Relaxed structures: SiC3

Biaxial strain was applied to SiC3 in the (001) plane. Positive strain is tensile. Indices refer to the conventional cell of the ordered crystal (P-4m2). The atoms and the rest of the lattice relaxed, so that the only stress is the imposed one.

SiC3 (P-4m2), +1.5% biaxial strain in the (001) plane, relaxed in PBEsol (Quantum ESPRESSO):
{"group": "P-4m2", "cell": {"a": 2.824, "c": 4.071}, "sites": [["C", "1b", 0.5, 0.5, 0], ["C", "2g", 0, 0.5, 0.212], ["Si", "1d", 0, 0, 0.5]]}

SiC3 (P-4m2), +3% biaxial strain in the (001) plane, relaxed in PBEsol (Quantum ESPRESSO):
{"group": "P-4m2", "cell": {"a": 2.866, "c": 4.044}, "sites": [["C", "1b", 0.5, 0.5, 0], ["C", "2g", 0, 0.5, 0.2136], ["Si", "1d", 0, 0, 0.5]]}

SiC3 (P-4m2), +4.5% biaxial strain in the (001) plane, relaxed in PBEsol (Quantum ESPRESSO):
{"group": "P-4m2", "cell": {"a": 2.908, "c": 4.017}, "sites": [["C", "1b", 0.5, 0.5, 0], ["C", "2g", 0, 0.5, 0.2153], ["Si", "1d", 0, 0, 0.5]]}

SiC3 (P-4m2), +4.5% biaxial strain in the (001) plane, other dimensions held, relaxed in PBEsol (Quantum ESPRESSO):
{"group": "P-4m2", "cell": {"a": 2.908, "c": 4.096}, "sites": [["C", "1b", 0.5, 0.5, 0], ["C", "2g", 0, 0.5, 0.215], ["Si", "1d", 0, 0, 0.5]]}
